Computed properties of WTa3O8 (Cmmm)

This crystal was built from WRu3O8 (Cmmm; itself made from RuO2 by substitution) by replacing Ru by Ta.

Method
Structure relaxed by PBE in the program VASP. Relaxed separately: the machine-learned potential MACE-MPA-0.

Computing times, on virtual CPUs of a shared server
Method | k-points | One run
PBE (VASP) | 6×6×5 | 2.8 min on 2 CPUs
r2SCAN (VASP) | 6×6×5 | 2.8 min on 4 CPUs
MACE-MPA-0 | n/a | under 1 s on 1 CPU
One run is the wall time to compute the 12-atom cell from scratch, at fixed geometry with those k-points, plus any analysis of its bands, orbitals and charges, which differs between methods.

The density of states is a broadened average over interpolated bands, and can be 20% or more from the value at the Fermi level itself.

Properties
Property | PBE | MACE-MPA-0
Formation energy (eV/atom) | −2.388 | n/a
Volume per atom (Å³) | 11.85 | 12.25
Bulk modulus (GPa) | n/a | 214
Density of states within 0.4 eV of E_F (states/eV per atom) | 0.44 | n/a

It has no band gap in PBE, and the states at the Fermi level are mainly Ta d and W d.

Stability
At 0 K, MACE-MPA-0 finds it unstable, with imaginary vibration in a supercell of 48 atoms (down to 53i cm⁻¹).

Structure
The crystal is orthorhombic (Cmmm). Its primitive cell in POSCAR format:
WTa3O8
1.0
3.5245 -3.5422 0
3.5245 3.5422 0
0 0 5.6936
O Ta W
8 3 1
Direct
0.7829 0.7829 0
0.2171 0.2171 0
0.2859 0.7141 0.7531
0.7141 0.2859 0.7531
0.787 0.787 0.5
0.213 0.213 0.5
0.2859 0.7141 0.2469
0.7141 0.2859 0.2469
0 0 0.7531
0.5 0.5 0.5
0 0 0.2469
0.5 0.5 0